Relaxed structures: Ni5Si

One point defect at a time was put into Ni5Si: Ni vacancy (site 2 of 3); B interstitial. The perfect cell has 24 atoms. Its lattice was held, and the atoms relaxed.

Ni5Si (Pmmn), spin-polarized, relaxed in PBEsol:
{"group": "Pmmn", "origin": 2, "cell": {"a": 3.487, "b": 7.294, "c": 4.884}, "sites": [["Ni", "2a", 0.25, 0.25, 0.1268], ["Ni", "4e", 0.25, 0.5833, 0.6264], ["Ni", "4e", 0.25, 0.5858, 0.1284], ["Si", "2a", 0.25, 0.25, 0.6252]]}

A neutral Ni vacancy (site 2 of 3) in Ni5Si (Pmmn), 24-atom cell, spin-polarized, relaxed in r2SCAN:
23
Lattice="-3.4853 0 -4.8952 3.4853 0 -4.8952 0 -7.3452 0" pbc="T T T"
Si -0.01 -7.342 -7.958
Ni 0.011 -4.883 -7.961
Ni 0.035 -2.421 -7.929
Ni 1.743 -6.206 -6.759
Ni -1.743 -6.12 -6.739
Si -1.743 -3.675 -6.73
Si 1.743 -3.686 -6.728
Ni -1.743 -1.249 -6.705
Ni 0.012 -4.874 -5.532
Ni 0.042 -2.453 -5.52
Ni 0.013 -0.019 -5.538
Ni 1.743 -6.153 -4.284
Ni -1.743 -6.147 -4.28
Ni 1.743 -3.661 -4.268
Ni -1.743 -3.65 -4.285
Ni 1.743 -1.204 -4.268
Ni -1.743 -1.183 -4.209
Si 0.01 -7.342 -3.062
Ni -0.011 -4.883 -3.066
Ni -0.035 -2.421 -3.034
Ni -0.012 -4.874 -0.637
Ni -0.042 -2.453 -0.625
Ni -0.013 -0.019 -0.643

A neutral Ni vacancy (site 2 of 3) in Ni5Si (Pmmn), 24-atom cell, spin-polarized, relaxed in PBEsol:
23
Lattice="-3.4868 0 -4.8844 3.4868 0 -4.8844 0 -7.2938 0" pbc="T T T"
Si -0.007 -7.29 -7.946
Ni 0.011 -4.849 -7.947
Ni 0.041 -2.398 -7.91
Ni 1.743 -6.162 -6.744
Ni -1.743 -6.086 -6.722
Si -1.743 -3.653 -6.707
Si 1.743 -3.659 -6.708
Ni -1.743 -1.247 -6.685
Ni 0.012 -4.847 -5.519
Ni 0.049 -2.43 -5.505
Ni 0.019 -0.02 -5.531
Ni -1.743 -6.097 -4.274
Ni 1.743 -6.1 -4.278
Ni -1.743 -3.622 -4.278
Ni 1.743 -1.198 -4.251
Ni 1.743 -3.635 -4.245
Ni -1.743 -1.181 -4.214
Si 0.007 -7.29 -3.062
Ni -0.011 -4.849 -3.062
Ni -0.041 -2.398 -3.025
Ni -0.012 -4.847 -0.635
Ni -0.049 -2.43 -0.621
Ni -0.019 -0.02 -0.647

A neutral B interstitial in Ni5Si (Pmmn), 24-atom cell, spin-polarized, relaxed in r2SCAN:
{"group": "Amm2", "cell": {"a": 7.345, "b": 6.971, "c": 9.79}, "sites": [["B", "2a", 0, 0, 0.8146], ["Ni", "2b", 0.5, 0, 0.1875], ["Ni", "2b", 0.5, 0, 0.689], ["Ni", "4c", 0.166, 0, 0.1885], ["Ni", "4c", 0.1708, 0, 0.4391], ["Ni", "4c", 0.1725, 0, 0.6789], ["Ni", "4c", 0.1775, 0, 0.9483], ["Ni", "4d", 0, 0.2344, 0.3167], ["Ni", "8f", 0.3366, 0.25, 0.0649], ["Ni", "8f", 0.3385, 0.2481, 0.3162], ["Si", "2b", 0.5, 0, 0.4392], ["Si", "2b", 0.5, 0, 0.9375], ["Si", "4d", 0, 0.2492, 0.065]]}

A neutral B interstitial in Ni5Si (Pmmn), 24-atom cell, spin-polarized, relaxed in PBEsol:
{"group": "Amm2", "cell": {"a": 7.294, "b": 6.974, "c": 9.769}, "sites": [["B", "2a", 0, 0, 0.8144], ["Ni", "2b", 0.5, 0, 0.1879], ["Ni", "2b", 0.5, 0, 0.689], ["Ni", "4c", 0.1668, 0, 0.1888], ["Ni", "4c", 0.1704, 0, 0.4386], ["Ni", "4c", 0.1736, 0, 0.6786], ["Ni", "4c", 0.1776, 0, 0.9486], ["Ni", "4d", 0, 0.2347, 0.3162], ["Ni", "8f", 0.336, 0.25, 0.0653], ["Ni", "8f", 0.3377, 0.2486, 0.3163], ["Si", "2b", 0.5, 0, 0.4387], ["Si", "2b", 0.5, 0, 0.9373], ["Si", "4d", 0, 0.2492, 0.0648]]}
